Relaxed structures: MgSnP2

Films of MgSnP2 with (110) faces were cut to different thicknesses. Each has the bulk's composition, and bare surfaces. The in-plane lattice was held at the bulk's, and all atoms relaxed.

MgSnP2 (I-42d), relaxed in PBE (VASP):
{"group": "I-42d", "cell": {"a": 5.935, "c": 11.599}, "sites": [["Mg", "4b", 0, 0, 0.5], ["P", "8d", 0.2479, 0.75, 0.125], ["Sn", "4a", 0, 0, 0]]}

The (110) surface of MgSnP2 (I-42d), 4.2 Å film, relaxed in PBE (VASP):
8
Lattice="7.1583 0.0009 0 -2.2366 6.8 0 0 0 15.1171" pbc="T T F"
P 0.219 2.431 6.135
P 2.752 5.78 6.505
Sn 2.182 3.409 7.151
Mg 7.039 0.282 7.395
Mg 5.921 3.682 7.722
Sn 3.3 0.009 7.966
P 3.871 2.38 8.612
P -0.899 5.83 8.982

The (110) surface of MgSnP2 (I-42d), 6.3 Å film, relaxed in PBE (VASP):
12
Lattice="7.1583 0.0009 0 -2.2366 6.8 0 0 0 17.2156" pbc="T T F"
P 0.039 2.544 6.235
P 2.463 5.915 6.387
Mg 7.04 0.095 6.856
Sn 2.183 3.453 6.863
P 3.826 2.474 8.522
Mg -0.85 3.206 8.608
Sn 1.464 6.713 8.608
P -0.93 5.793 8.694
Sn 7.022 0.248 10.353
Mg 2.335 3.484 10.36
P 2.534 6.013 10.829
P 0.057 2.568 10.981

The (110) surface of MgSnP2 (I-42d), 8.4 Å film, relaxed in PBE (VASP):
16
Lattice="7.1583 0.0009 0 -2.2366 6.8 0 0 0 19.314" pbc="T T F"
P 0.066 2.596 6.195
P 2.468 5.921 6.391
Mg 6.996 0.189 6.907
Sn 2.169 3.483 6.985
Mg -0.946 3.32 8.444
P 3.78 2.487 8.645
Sn 1.428 6.734 8.555
P -0.971 5.874 8.65
P 0.2 2.487 10.669
P 2.609 5.874 10.664
Sn -2.151 6.733 10.759
Mg 2.634 3.321 10.87
Sn 5.748 3.483 12.329
Mg 3.417 0.189 12.407
P -1.111 5.92 12.923
P 3.645 2.596 13.119
